Relaxed structures: ZrTiO4

In ZrTiO4, every O atom was replaced by S or Se. Each began in the structure of ZrTiO4, and the atoms and the lattice relaxed within its symmetry.

ZrTiS4 (Cmmm), unstable to distortion according to a learned potential, relaxed in PBE (VASP):
{"group": "Cmmm", "cell": {"a": 8.494, "b": 8.551, "c": 3.576}, "sites": [["S", "4g", 0.1894, 0, 0], ["S", "4j", 0, 0.2939, 0.5], ["Ti", "2d", 0, 0, 0.5], ["Zr", "2b", 0, 0.5, 0]]}

ZrTiSe4 (Cmmm), unstable to distortion according to a learned potential, relaxed in PBE (VASP):
{"group": "Cmmm", "cell": {"a": 8.969, "b": 9.045, "c": 3.699}, "sites": [["Se", "4g", 0.1918, 0, 0], ["Se", "4j", 0, 0.2925, 0.5], ["Ti", "2d", 0, 0, 0.5], ["Zr", "2b", 0, 0.5, 0]]}
